Crystal record: BiPTe2 (P3m1)

This crystal was modelled from BiAsSe2 (P3m1; itself made from BiSe by substitution) by replacing Se by Te, then replacing As by P.

The DFT code relaxed the cell in PBE+D3(BJ), with the DFT code's soft PAW datasets, plane waves to 420 eV, Gaussian smearing of 0.02 eV. A copy was also relaxed with the machine-learned potential MACE-MPA-0+D3(BJ) and r2SCAN+rVV10.

Computing times, on virtual CPUs of a shared Intel Xeon (Granite Rapids) server
Method | k-points | One run
PBE+D3(BJ) | 7×7×1 | 94 s on 1 CPU
r2SCAN+rVV10 | 7×7×1 | 78 s on 1 CPU
MACE-MPA-0+D3(BJ) | n/a | under 1 s on 1 CPU
One run is the wall time to compute the 12-atom cell from scratch, at fixed geometry with those k-points, plus any analysis of its bands, orbitals and charges, which differs between methods.

A machine-learned potential finds that this structure, once disturbed, distorts and gains at least 6 meV per atom. The formation energy's elemental references include orthorhombic P.

The crystal is trigonal (P3m1). Its primitive cell in POSCAR format:
BiPTe2
1.0
4.1306 0 0
-2.0653 3.5772 0
0 0 22.6543
P Te Bi
3 6 3
Direct
0 0 0.4615
0.3333 0.6667 0.8868
0.3333 0.6667 0.1174
0.3333 0.6667 0.6336
0.3333 0.6667 0.3695
0 0 0.189
0.6667 0.3333 0.8112
0 0 0.9483
0.6667 0.3333 0.0544
0.6667 0.3333 0.5225
0 0 0.719
0.6667 0.3333 0.2869

Method | Formation energy (eV/atom) | Volume per atom (Å³) | Bulk modulus (GPa) | Highest TO phonon at Γ (cm⁻¹)
PBE+D3(BJ) | 0.011 | 27.89 | 50 | 254
MACE-MPA-0+D3(BJ) | 0.020 | 28.23 | 44 | 228
r2SCAN+rVV10 | 0.039 | 29.02 | n/a | n/a

It has no band gap in PBE+D3(BJ).

At 0 K, PBE+D3(BJ) finds no imaginary vibration at the zone centre, though r2SCAN+rVV10 finds a vibration that is very soft or unstable.